Relaxed structures: Ag4Br3Cl

One point defect at a time was put into Ag4Br3Cl: Cl vacancy; Br vacancy. The perfect cell has 32 atoms. Its lattice was held, and the atoms relaxed.

Ag4Br3Cl (Pm-3m), relaxed in PBE+D3(BJ) (SIESTA):
{"group": "Pm-3m", "cell": {"a": 5.697}, "sites": [["Ag", "1a", 0, 0, 0], ["Ag", "3c", 0, 0.5, 0.5], ["Br", "3d", 0, 0, 0.5], ["Cl", "1b", 0.5, 0.5, 0.5]]}

A neutral Cl vacancy in Ag4Br3Cl (Pm-3m), 32-atom cell, relaxed in PBE (VASP):
31
Lattice="-5.7853 5.7853 5.7853 5.7853 5.7853 5.7853 -5.7853 5.7853 -5.7853" pbc="T T T"
Ag -2.922 5.624 -2.879
Br -5.627 5.991 -2.905
Br -2.884 11.362 -0.163
Br -0.137 2.897 -0.104
Ag -5.765 11.56 0.016
Ag -0.009 11.569 0.005
Br -2.892 5.917 0.054
Ag -2.871 8.637 0.125
Br -5.848 8.676 0.058
Br 0.099 8.67 0.132
Cl -8.589 8.676 2.799
Ag -0.13 2.93 2.867
Br -0.058 5.65 2.887
Ag -2.893 5.784 2.888
Ag 2.875 5.944 2.917
Ag -5.771 8.701 2.87
Ag -0.001 8.694 2.876
Cl -2.964 8.964 2.905
Ag -2.918 11.569 2.914
Br -5.998 11.828 2.88
Cl -2.91 14.175 2.96
Br 0.162 8.676 5.618
Br -2.892 5.935 5.727
Ag -2.876 8.624 5.692
Ag -5.754 11.569 5.749
Ag 2.905 8.659 5.782
Ag -0.021 11.578 5.76
Ag -2.875 14.437 5.766
Br -2.885 11.31 5.993
Ag 0.089 8.729 8.657
Br 0.053 11.417 8.673

A neutral Br vacancy in Ag4Br3Cl (Pm-3m), 32-atom cell, relaxed in PBE (VASP):
{"group": "I4/mmm", "cell": {"a": 11.571, "c": 11.571}, "sites": [["Ag", "4d", 0, 0.5, 0.25], ["Ag", "4e", 0, 0, 0.3161], ["Ag", "8f", 0.25, 0.25, 0.25], ["Ag", "8i", 0, 0.2508, 0], ["Ag", "8j", 0, 0.178, 0.5], ["Br", "2a", 0, 0, 0], ["Br", "4c", 0, 0.5, 0], ["Br", "16n", 0, 0.2454, 0.2436], ["Cl", "8h", 0.228, 0.228, 0.5]]}

A neutral Br vacancy in Ag4Br3Cl (Pm-3m), 32-atom cell, relaxed in PBE+D3(BJ) (SIESTA):
{"group": "I4/mmm", "cell": {"a": 11.395, "c": 11.395}, "sites": [["Ag", "4d", 0, 0.5, 0.25], ["Ag", "4e", 0, 0, 0.3276], ["Ag", "8f", 0.25, 0.25, 0.25], ["Ag", "8i", 0, 0.2493, 0], ["Ag", "8j", 0, 0.1875, 0.5], ["Br", "2a", 0, 0, 0], ["Br", "4c", 0, 0.5, 0], ["Br", "16n", 0, 0.2458, 0.2536], ["Cl", "8h", 0.2455, 0.2455, 0.5]]}
